Relaxed structures: Be3CuO4

In Be3CuO4, one O atom in 16 (next to 4 Be) was replaced by N, F or Cl. All runs used one cell of 32 atoms, in which the atoms and the lattice relaxed.

N substituting for O (next to 4 Be) in Be3CuO4 (Amm2), 1 in 16, spin-polarized, relaxed in PBE:
{"group": "Imm2", "cell": {"a": 6.671, "b": 11.083, "c": 7.339}, "sites": [["Be", "4c", 0.1694, 0, 0.4883], ["Be", "4c", 0.1747, 0.5, 0.4936], ["Be", "4d", 0, 0.1234, 0.1876], ["Be", "4d", 0, 0.3751, 0.1832], ["Be", "8e", 0.173, 0.2498, 0.4932], ["Cu", "4d", 0, 0.1269, 0.8223], ["Cu", "4d", 0, 0.3776, 0.8244], ["N", "2a", 0, 0, 0.3129], ["O", "2a", 0, 0, 0.6554], ["O", "2b", 0, 0.5, 0.311], ["O", "2b", 0, 0.5, 0.6467], ["O", "4d", 0, 0.2515, 0.649], ["O", "4d", 0, 0.2521, 0.312], ["O", "8e", 0.1946, 0.3743, 0.0259], ["O", "8e", 0.1964, 0.1257, 0.0191]]}

F substituting for O (next to 4 Be) in Be3CuO4 (Amm2), 1 in 16, spin-polarized, relaxed in PBE:
{"group": "Imm2", "cell": {"a": 6.846, "b": 10.967, "c": 7.403}, "sites": [["Be", "4c", 0.1752, 0.5, 0.4963], ["Be", "4c", 0.2093, 0, 0.5437], ["Be", "4d", 0, 0.1326, 0.1579], ["Be", "4d", 0, 0.3706, 0.1879], ["Be", "8e", 0.1736, 0.2488, 0.4997], ["Cu", "4d", 0, 0.119, 0.8114], ["Cu", "4d", 0, 0.3782, 0.8203], ["F", "2a", 0, 0, 0.2619], ["O", "2a", 0, 0, 0.6213], ["O", "2b", 0, 0.5, 0.3113], ["O", "2b", 0, 0.5, 0.6434], ["O", "4d", 0, 0.2438, 0.3112], ["O", "4d", 0, 0.2518, 0.6477], ["O", "8e", 0.1902, 0.3729, 0.0355], ["O", "8e", 0.1966, 0.1267, 0.017]]}

Cl substituting for O (next to 4 Be) in Be3CuO4 (Amm2), 1 in 16, spin-polarized, relaxed in PBE:
{"group": "Imm2", "cell": {"a": 6.772, "b": 11.171, "c": 7.531}, "sites": [["Be", "4c", 0.1747, 0.5, 0.4977], ["Be", "4c", 0.1977, 0, 0.5509], ["Be", "4d", 0, 0.1495, 0.1462], ["Be", "4d", 0, 0.3755, 0.1852], ["Be", "8e", 0.1759, 0.2487, 0.4932], ["Cl", "2a", 0, 0, 0.3046], ["Cu", "4d", 0, 0.1418, 0.8132], ["Cu", "4d", 0, 0.3728, 0.8174], ["O", "2a", 0, 0, 0.6679], ["O", "2b", 0, 0.5, 0.3133], ["O", "2b", 0, 0.5, 0.6475], ["O", "4d", 0, 0.2513, 0.3036], ["O", "4d", 0, 0.2557, 0.6341], ["O", "8e", 0.1931, 0.3746, 0.0352], ["O", "8e", 0.1959, 0.1279, 0.0141]]}
